Relaxed structures: ZrSi2

In ZrSi2, every Zr atom was replaced by Ti, Nb or Hf. Each began in the structure of ZrSi2, and the atoms and the lattice relaxed within its symmetry.

ZrSi2 (Cmcm), relaxed in vdW-DF (SIESTA):
{"group": "Cmcm", "cell": {"a": 3.758, "b": 15.186, "c": 3.715}, "sites": [["Si", "4c", 0, 0.2506, 0.25], ["Si", "4c", 0, 0.4478, 0.75], ["Zr", "4c", 0, 0.1067, 0.75]]}

TiSi2 (Cmcm), relaxed in vdW-DF (SIESTA):
{"group": "Cmcm", "cell": {"a": 3.599, "b": 13.956, "c": 3.62}, "sites": [["Si", "4c", 0, 0.2501, 0.75], ["Si", "4c", 0, 0.4425, 0.25], ["Ti", "4c", 0, 0.1046, 0.25]]}

NbSi2 (Cmcm), relaxed in vdW-DF (SIESTA):
{"group": "Cmcm", "cell": {"a": 3.605, "b": 14.664, "c": 3.614}, "sites": [["Nb", "4c", 0, 0.1122, 0.25], ["Si", "4c", 0, 0.2498, 0.75], ["Si", "4c", 0, 0.4432, 0.25]]}

HfSi2 (Cmcm), relaxed in vdW-DF (SIESTA):
{"group": "Cmcm", "cell": {"a": 3.729, "b": 14.969, "c": 3.687}, "sites": [["Hf", "4c", 0, 0.1072, 0.75], ["Si", "4c", 0, 0.2506, 0.25], ["Si", "4c", 0, 0.4464, 0.75]]}

NbSi2 (Cmcm), held on the lattice of ZrSi2, relaxed in r2SCAN (our DFT code):
{"group": "Cmcm", "cell": {"a": 3.688, "b": 14.866, "c": 3.666}, "sites": [["Nb", "4c", 0, 0.1137, 0.75], ["Si", "4c", 0, 0.2497, 0.25], ["Si", "4c", 0, 0.4439, 0.75]]}

NbSi2 (Cmcm), held on the lattice of ZrSi2, relaxed in PBEsol (our DFT code):
{"group": "Cmcm", "cell": {"a": 3.674, "b": 14.568, "c": 3.656}, "sites": [["Nb", "4c", 0, 0.1118, 0.75], ["Si", "4c", 0, 0.2497, 0.25], ["Si", "4c", 0, 0.4423, 0.75]]}

NbSi2 (Cmcm), held on the lattice of ZrSi2, relaxed in vdW-DF (SIESTA):
{"group": "Cmcm", "cell": {"a": 3.758, "b": 15.189, "c": 3.715}, "sites": [["Nb", "4c", 0, 0.1148, 0.75], ["Si", "4c", 0, 0.25, 0.25], ["Si", "4c", 0, 0.4431, 0.75]]}
